Crystal record: PbAs2Te4 (R-3m)

This crystal was built from GeAs2Te4 (R-3m) by replacing Ge by Pb.

Our DFT code relaxed the cell in r2SCAN+rVV10, with our DFT code's soft PAW datasets, plane waves to 500 eV, Gaussian smearing of 0.02 eV. That geometry also served for the hybrid HSE06 (VASP) and the hybrid HSEsol (VASP). A copy was also relaxed with rVV10 (our DFT code).

Computing times, on virtual CPUs of a shared AMD EPYC server
Method | k-points | One run
r2SCAN+rVV10 (our DFT code) | 6×6×6 | 37 s on 1 CPU
r2SCAN+rVV10 (VASP) | 6×6×6 | not given
rVV10 (our DFT code) | 6×6×6 | 25 s on 1 CPU
r2SCAN (VASP) | 6×6×6 | not given
HSE06 (VASP) | 4×4×4 | not given
HSEsol (VASP) | 4×4×4 | not given
One run is the wall time to compute the 7-atom cell from scratch, at fixed geometry with those k-points, plus any analysis of its bands, orbitals and charges, which differs between methods.

Spin-orbit coupling is left out of the properties listed below, though the crystal holds Pb and Te. HSEsol is HSE06's screened hybrid on PBEsol in place of PBE.

The crystal is trigonal (R-3m). Its primitive cell in extended XYZ format, in Å:
7
Lattice="-4.1829 0 0 2.0914 -3.6225 0 2.0914 1.2075 13.7259" pbc="T T T"
Pb 0 0 0
As -2.091 -1.207 3.876
As 2.091 -1.207 9.85
Te 0 0 5.378
Te 0 -2.415 8.347
Te 0 0 11.646
Te 0 -2.415 2.08

Property | Method and value
Band gap (eV) | r2SCAN+rVV10 gives 0.61, HSE06 gives 0.77, rVV10 gives 0.19, HSEsol gives 0.72
Formation energy (eV/atom) | r2SCAN+rVV10 gives −0.101, rVV10 gives −0.089
Volume per atom (Å³) | r2SCAN+rVV10 gives 29.71, rVV10 gives 31.16
Bulk modulus (GPa) | rVV10 gives 40
Harmonic-mean electron mass (m_e) | r2SCAN+rVV10 gives 0.116
Harmonic-mean hole mass (m_e) | r2SCAN+rVV10 gives 0.19
Shear modulus (GPa) | rVV10 gives 25

In r2SCAN+rVV10 the gap is indirect; the valence edge is mainly Te p; the conduction edge is mainly As p and Te s. LMBJ in the program VASP has no result, as it failed a test of convergence.

At 0 K, r2SCAN+rVV10 finds no imaginary vibration at the zone centre, though rVV10 finds a vibration that is very soft or unstable.